Relaxed structures: Y2Re4SiGeC2

Hydrostatic pressure was applied to Y2Re4SiGeC2. The atoms and the lattice relaxed at each pressure.

Y2Re4SiGeC2 (Amm2), at 6 GPa, relaxed in r2SCAN (VASP):
{"group": "Amm2", "cell": {"a": 7.291, "b": 3.917, "c": 10.785}, "sites": [["C", "4c", 0.2491, 0, 0], ["Ge", "2b", 0.5, 0, 0.7356], ["Re", "4c", 0.1841, 0, 0.8263], ["Re", "4c", 0.3054, 0, 0.1741], ["Si", "2a", 0, 0, 0.2638], ["Y", "2a", 0, 0, 0.5417], ["Y", "2b", 0.5, 0, 0.458]]}

Y2Re4SiGeC2 (Amm2), at 6 GPa, relaxed in PBEsol (GPAW):
{"group": "Amm2", "cell": {"a": 7.264, "b": 3.885, "c": 10.719}, "sites": [["C", "4c", 0.2491, 0, 0.9999], ["Ge", "2b", 0.5, 0, 0.7374], ["Re", "4c", 0.1838, 0, 0.8263], ["Re", "4c", 0.3063, 0, 0.1739], ["Si", "2a", 0, 0, 0.2627], ["Y", "2a", 0, 0, 0.5414], ["Y", "2b", 0.5, 0, 0.4585]]}

Y2Re4SiGeC2 (Amm2), at 12 GPa, relaxed in r2SCAN (VASP):
{"group": "Amm2", "cell": {"a": 7.241, "b": 3.874, "c": 10.722}, "sites": [["C", "4c", 0.2493, 0, 0.9999], ["Ge", "2b", 0.5, 0, 0.7368], ["Re", "4c", 0.1841, 0, 0.8262], ["Re", "4c", 0.3059, 0, 0.1741], ["Si", "2a", 0, 0, 0.2629], ["Y", "2a", 0, 0, 0.5414], ["Y", "2b", 0.5, 0, 0.4584]]}

Y2Re4SiGeC2 (Amm2), at 12 GPa, relaxed in PBEsol (GPAW):
{"group": "Amm2", "cell": {"a": 7.219, "b": 3.839, "c": 10.658}, "sites": [["C", "4c", 0.2492, 0, 0.9998], ["Ge", "2b", 0.5, 0, 0.739], ["Re", "4c", 0.1837, 0, 0.8263], ["Re", "4c", 0.3068, 0, 0.1738], ["Si", "2a", 0, 0, 0.2614], ["Y", "2a", 0, 0, 0.541], ["Y", "2b", 0.5, 0, 0.4589]]}
